Crystal record: CoNi3Si2 (Pmc21)

The starting structure is that of Ni2Si (Pnma), with 1/4 of the Ni replaced by Co in one ordered arrangement.

We optimised the atoms and lattice with plane-wave r2SCAN in VASP, keeping the symmetry. For comparison we relaxed it with PBEsol (GPAW), the machine-learned potential SevenNet-0 and LDA (VASP).

Computing times, on virtual CPUs of a shared Intel Xeon server
Method | k-points | One run
r2SCAN (VASP) | 9×5×6 | not given
r2SCAN (GPAW) | 9×5×6 | 6 min on 8 CPUs
PBEsol (GPAW) | 9×5×6 | 3 min on 8 CPUs
LDA (VASP) | 9×5×6 | not given
SCAN (VASP) | 9×5×6 | not given
SevenNet-0 | n/a | under 1 s on 1 CPU
One run is the wall time to compute the 12-atom cell from scratch, at fixed geometry with those k-points, plus any analysis of its bands, orbitals and charges, which differs between methods.

The properties listed below are for a state with no moment on Co or Ni. The density of states is a broadened average over interpolated bands, and can be 20% or more from the value at the Fermi level itself. The k-mesh alone can make changes of about 3% in the density of states, so its trend here is hardly resolved.

The crystal is orthorhombic (Pmc21). Its primitive cell in POSCAR format:
CoNi3Si2
1.0
3.6479 0 0
0 7.0034 0
0 0 4.969
Si Co Ni
4 2 6
Direct
0.5 0.369 0.2886
0 0.1381 0.7099
0.5 0.631 0.7886
0 0.8619 0.2099
0 0.4544 0.5446
0 0.5456 0.0446
0.5 0.0457 0.4535
0.5 0.9543 0.9535
0.5 0.6899 0.3363
0 0.8113 0.667
0.5 0.3101 0.8363
0 0.1887 0.167

Method | Formation energy (eV/atom) | Volume per atom (Å³) | Bulk modulus (GPa) | Density of states within 0.4 eV of E_F (states/eV per atom)
r2SCAN | −0.483 | 10.58 | n/a | 0.49
PBEsol | −0.597 | 10.60 | n/a | 0.53
SevenNet-0 | −0.554 | 10.90 | 179 | n/a
LDA | −0.639 | 10.30 | n/a | 0.49

It has no band gap in r2SCAN, and the states at the Fermi level are mainly Ni d and Co d. The tight-binding model GFN1-xTB has no result, as it relaxes the parent to another structure.

At 0 K, SevenNet-0 finds no imaginary vibration in a supercell of 48 atoms.